La3AlGa2O9 (P-3m1)

This crystal was derived from LaAlO3 (Pm-3m) by replacing 66.7% of the Al by Ga in an ordered pattern.

VASP relaxed the cell in PBE, with PBE PAW potentials (O, Al, Ga_d, La), a 520 eV cutoff, Gaussian smearing of 0.02 eV. A copy was also relaxed with the machine-learned potential SevenNet-l3i5.

Computing times, on virtual CPUs of a shared server
Method | k-points | One run
PBE (VASP) | 6×6×4 | 5 min on 1 CPU
SevenNet-l3i5 | n/a | 1.4 s on 1 CPU
One run is the wall time to compute the 15-atom cell from scratch, at fixed geometry with those k-points, plus any analysis of its bands, orbitals and charges, which differs between methods.

A machine-learned potential finds that this structure, once disturbed, distorts and gains at least 15 meV per atom.

The crystal is trigonal (P-3m1). Its primitive cell in POSCAR format:
La3AlGa2O9
1.0
2.7431 3.8794 2.7431
2.7431 3.8794 -2.7431
-5.4881 3.8806 0
O Ga Al La
9 2 1 3
Direct
0.8333 0.3333 0.8333
0.1702 0.6596 0.1711
0.4965 0.0071 0.4955
0.1702 0.1702 0.1711
0.4965 0.4965 0.4955
0.8333 0.8333 0.8333
0.3333 0.8333 0.8333
0.6596 0.1702 0.1711
0.0071 0.4965 0.4955
0 0 0.0052
0.6667 0.6667 0.6614
0.3333 0.3333 0.3333
0.3333 0.3333 0.8333
0.6667 0.6667 0.1655
0 0 0.5012

Al has 6 O at 1.90 Å; Ga has 6 O at 1.96 Å.

Property | PBE | SevenNet-l3i5
Band gap (eV) | 3.40 | n/a
Formation energy (eV/atom) | −2.849 | −2.850
Volume per atom (Å³) | 11.68 | 11.66
Harmonic-mean electron mass (m_e) | 0.629 | n/a

In PBE the gap is indirect; the valence edge is mainly O p; the conduction edge is mainly La d. The hybrid HSE06@PBE in the program GPAW has no result, as it didn't converge within the allowed steps.

At 0 K, SevenNet-l3i5 finds it unstable, with imaginary vibration at the zone centre (down to 127i cm⁻¹).